Relaxed structures: BaLaS2F

In BaLaS2F, every F atom was replaced by H, Cl or Br. Each began in the structure of BaLaS2F, and the atoms and the lattice relaxed within its symmetry.

BaLaS2F (P4/nmm), relaxed in r2SCAN (VASP):
{"group": "P4/nmm", "origin": 2, "cell": {"a": 4.227, "c": 14.601}, "sites": [["Ba", "2c", 0.25, 0.25, 0.8928], ["F", "2a", 0.25, 0.75, 0], ["La", "2c", 0.25, 0.25, 0.3794], ["S", "2c", 0.25, 0.25, 0.2017], ["S", "2c", 0.25, 0.25, 0.5922]]}

BaLaS2F (P4/nmm), relaxed in PBEsol (GPAW):
{"group": "P4/nmm", "origin": 2, "cell": {"a": 4.178, "c": 14.483}, "sites": [["Ba", "2c", 0.25, 0.25, 0.8916], ["F", "2a", 0.25, 0.75, 0], ["La", "2c", 0.25, 0.25, 0.3805], ["S", "2c", 0.25, 0.25, 0.2021], ["S", "2c", 0.25, 0.25, 0.5919]]}

BaLaS2H (P4/nmm), relaxed in r2SCAN (VASP) (doubtful):
{"group": "P4/nmm", "origin": 2, "cell": {"a": 4.232, "c": 14.475}, "sites": [["Ba", "2c", 0.25, 0.25, 0.8912], ["H", "2a", 0.25, 0.75, 0], ["La", "2c", 0.25, 0.25, 0.3786], ["S", "2c", 0.25, 0.25, 0.1995], ["S", "2c", 0.25, 0.25, 0.5933]]}

BaLaS2H (P4/nmm), relaxed in PBEsol (GPAW):
{"group": "P4/nmm", "origin": 2, "cell": {"a": 4.187, "c": 14.13}, "sites": [["Ba", "2c", 0.25, 0.25, 0.8902], ["H", "2a", 0.25, 0.75, 0], ["La", "2c", 0.25, 0.25, 0.3791], ["S", "2c", 0.25, 0.25, 0.1959], ["S", "2c", 0.25, 0.25, 0.5952]]}

BaLaS2Cl (P4/nmm), relaxed in PBEsol (GPAW):
{"group": "P4/nmm", "origin": 2, "cell": {"a": 4.326, "c": 14.965}, "sites": [["Ba", "2c", 0.25, 0.25, 0.8595], ["Cl", "2a", 0.25, 0.75, 0], ["La", "2c", 0.25, 0.25, 0.3902], ["S", "2c", 0.25, 0.25, 0.217], ["S", "2c", 0.25, 0.25, 0.5913]]}

BaLaS2Br (P4/nmm), relaxed in PBEsol (GPAW):
{"group": "P4/nmm", "origin": 2, "cell": {"a": 4.351, "c": 15.054}, "sites": [["Ba", "2c", 0.25, 0.25, 0.8417], ["Br", "2a", 0.25, 0.75, 0], ["La", "2c", 0.25, 0.25, 0.3958], ["S", "2c", 0.25, 0.25, 0.2208], ["S", "2c", 0.25, 0.25, 0.5926]]}

BaLaS2H (P4/nmm), held on the lattice of BaLaS2F, relaxed in r2SCAN (VASP):
{"group": "P4/nmm", "origin": 2, "cell": {"a": 4.227, "c": 14.601}, "sites": [["Ba", "2c", 0.25, 0.25, 0.8911], ["H", "2a", 0.25, 0.75, 0], ["La", "2c", 0.25, 0.25, 0.3786], ["S", "2c", 0.25, 0.25, 0.2007], ["S", "2c", 0.25, 0.25, 0.5924]]}

BaLaS2H (P4/nmm), held on the lattice of BaLaS2F, relaxed in PBEsol (GPAW):
{"group": "P4/nmm", "origin": 2, "cell": {"a": 4.178, "c": 14.489}, "sites": [["Ba", "2c", 0.25, 0.25, 0.8897], ["H", "2a", 0.25, 0.75, 0], ["La", "2c", 0.25, 0.25, 0.3796], ["S", "2c", 0.25, 0.25, 0.2003], ["S", "2c", 0.25, 0.25, 0.5921]]}
